Relaxed structures: NbPt4Pd2

Films of NbPt4Pd2 were cut with (100) or (110) faces. Each has the bulk's composition, and bare surfaces. Indices refer to the conventional cell of the ordered crystal (C2/m). The in-plane lattice was held at the bulk's, and all atoms relaxed.

NbPt4Pd2 (C2/m), relaxed in PBEsol:
{"group": "C2/m", "cell": {"a": 8.776, "b": 3.903, "c": 6.222, "beta": 98.36}, "sites": [["Nb", "2a", 0, 0, 0], ["Pd", "4i", 0.2137, 0.5, 0.1365], ["Pt", "4i", 0.0677, 0.5, 0.7161], ["Pt", "4i", 0.1455, 0, 0.4225]]}

NbPt4Pd2 (C2/m), relaxed in r2SCAN+SOC:
{"group": "C2/m", "cell": {"a": 8.841, "b": 3.923, "c": 6.255, "beta": 98.34}, "sites": [["Nb", "2a", 0, 0, 0], ["Pd", "4i", 0.2139, 0.5, 0.1362], ["Pt", "4i", 0.0674, 0.5, 0.7158], ["Pt", "4i", 0.1454, 0, 0.4223]]}

The (100) surface of NbPt4Pd2 (C2/m), 8.7 Å film, relaxed in r2SCAN:
14
Lattice="3.9228 0 0 0 6.2583 0 0 0 21.052" pbc="T T F"
Pd 0 5.019 6.577
Pt 1.961 3.079 7.211
Pt 0 1.217 7.775
Nb 1.961 5.603 8.285
Pt 0 3.752 8.938
Pt 1.961 1.76 9.645
Pd 0 6.185 10.239
Pd 1.961 4.405 10.813
Pt 0 2.572 11.407
Pt 1.961 0.58 12.114
Nb 0 4.988 12.767
Pt 1.961 3.115 13.277
Pt 0 1.254 13.841
Pd 1.961 5.572 14.475

The (100) surface of NbPt4Pd2 (C2/m), 8.7 Å film, relaxed in PBEsol:
14
Lattice="3.9026 0 0 0 6.2221 0 0 0 21.052" pbc="T T F"
Pd 0 4.983 6.615
Pt 1.951 3.063 7.231
Pt 0 1.218 7.792
Nb 1.951 5.573 8.301
Pt 0 3.726 8.959
Pt 1.951 1.76 9.644
Pd 0 6.153 10.232
Pd 1.951 4.376 10.82
Pt 0 2.547 11.408
Pt 1.951 0.581 12.093
Nb 0 4.956 12.751
Pt 1.951 3.089 13.26
Pt 0 1.244 13.821
Pd 1.951 5.546 14.437

The (100) surface of NbPt4Pd2 (C2/m), 8.7 Å film, relaxed in r2SCAN+SOC:
14
Lattice="3.9235 0 0 0 6.2555 0 0 0 21.052" pbc="T T F"
Pd 0 5.017 6.573
Pt 1.962 3.08 7.217
Pt 0 1.221 7.773
Nb 1.962 5.607 8.28
Pt 0 3.747 8.94
Pt 1.962 1.764 9.642
Pd 0 6.184 10.239
Pd 1.962 4.402 10.813
Pt 0 2.566 11.41
Pt 1.962 0.584 12.112
Nb 0 4.979 12.772
Pt 1.962 3.109 13.279
Pt 0 1.251 13.835
Pd 1.962 5.569 14.479

The (110) surface of NbPt4Pd2 (C2/m), 10.7 Å film, relaxed in r2SCAN:
21
Lattice="6.2583 -0.0009 0 -0.6427 4.7956 0 0 0 23.1972" pbc="T T F"
Pt 1.844 0.351 6.682
Pd 5.122 3.682 7.01
Pt 2.486 2.833 7.447
Nb 0.116 1.605 8.062
Pt 3.926 0.547 8.346
Pd 0.607 4.088 9.108
Pt 4.383 2.994 9.546
Pt 1.874 1.854 10.059
Pd 5.666 0.727 10.547
Pt 2.466 4.373 11.105
Nb 0 3.224 11.599
Pt 3.792 2.074 12.092
Pd 1.234 0.925 12.65
Pt 4.384 4.594 13.138
Pt 1.875 3.454 13.651
Pd 5.651 2.359 14.089
Pt 2.974 1.105 14.852
Nb 0.526 0.048 15.135
Pt 3.771 3.615 15.751
Pd 1.135 2.765 16.187
Pt 5.056 1.301 16.515

The (110) surface of NbPt4Pd2 (C2/m), 10.7 Å film, relaxed in PBEsol:
21
Lattice="6.2221 0.0001 0 -0.6383 4.7598 0 0 0 23.1972" pbc="T T F"
Pt 1.834 0.329 6.707
Pd 5.061 3.715 7.06
Pt 2.469 2.799 7.487
Nb 0.092 1.585 8.076
Pt 3.862 0.531 8.404
Pd 0.6 4.055 9.119
Pt 4.358 2.963 9.564
Pt 1.86 1.836 10.066
Pd 5.63 0.72 10.556
Pt 2.457 4.341 11.101
Nb 0 3.2 11.599
Pt 3.765 2.06 12.096
Pd 1.23 0.92 12.641
Pt 4.362 4.565 13.132
Pt 1.864 3.438 13.633
Pd 5.622 2.345 14.078
Pt 2.999 1.11 14.793
Nb 0.546 0.055 15.121
Pt 3.753 3.602 15.71
Pd 1.161 2.685 16.138
Pt 5.027 1.311 16.491

The (110) surface of NbPt4Pd2 (C2/m), 10.7 Å film, relaxed in r2SCAN+SOC:
21
Lattice="6.2555 0.0002 0 -0.6416 4.7933 0 0 0 23.1972" pbc="T T F"
Pt 1.849 0.354 6.686
Pd 5.11 3.717 7.021
Pt 2.486 2.834 7.458
Nb 0.105 1.605 8.062
Pt 3.906 0.546 8.365
Pd 0.603 4.088 9.109
Pt 4.374 2.993 9.548
Pt 1.875 1.855 10.056
Pd 5.662 0.727 10.551
Pt 2.468 4.372 11.104
Nb 0 3.223 11.599
Pt 3.787 2.073 12.093
Pd 1.236 0.925 12.646
Pt 4.381 4.591 13.141
Pt 1.882 3.453 13.649
Pd 5.653 2.358 14.089
Pt 2.991 1.106 14.832
Nb 0.537 0.047 15.135
Pt 3.769 3.611 15.739
Pd 1.145 2.728 16.176
Pt 5.049 1.299 16.511
